Computed properties of WSnS4 (Cmmm)

WSnS4 was built from VSnS4 (Cmmm; itself made from SnO2 by substitution) by replacing V by W.

We optimised the atoms and lattice with plane-wave PBEsol in VASP, keeping the symmetry. We then ran r2SCAN (VASP) on the result. For comparison we relaxed it with the machine-learned potential MACE-MPA-0.

Computing times, on virtual CPUs of a shared server
Method | k-points | One run
PBEsol (VASP) | 6×6×9 | 2.6 min on 1 CPU
r2SCAN (VASP) | 6×6×9 | 3.4 min on 1 CPU
MACE-MPA-0 | n/a | under 1 s on 1 CPU
One run is the wall time to compute the 6-atom cell from scratch, at fixed geometry with those k-points, plus any analysis of its bands, orbitals and charges, which differs between methods.

A machine-learned potential finds that this structure, once disturbed, distorts and gains at least 155 meV per atom. The density of states is a broadened average over interpolated bands, and can be 20% or more from the value at the Fermi level itself. The formation energy's elemental references include the S8 molecule.

The crystal is orthorhombic (Cmmm). Its primitive cell in extended XYZ format, in Å:
6
Lattice="3.9964 -4.0334 0 3.9964 4.0334 0 0 0 3.8848" pbc="T T T"
S 1.424 0 1.942
S 6.569 0 1.942
S 3.996 -1.689 0
S 3.996 1.689 0
W 0 0 0
Sn 3.996 0 1.942

Property | PBEsol | MACE-MPA-0 | r2SCAN
Formation energy (eV/atom) | −0.283 | −0.233 | n/a
Volume per atom (Å³) | 20.87 | 21.95 | n/a
Density of states at E_F (states/eV per atom) | 0.45 | n/a | 0.38

It has no band gap in PBEsol, and the states at the Fermi level are mainly W d.

At 0 K, MACE-MPA-0 finds it unstable, with imaginary vibration at the zone centre (down to 74i cm⁻¹).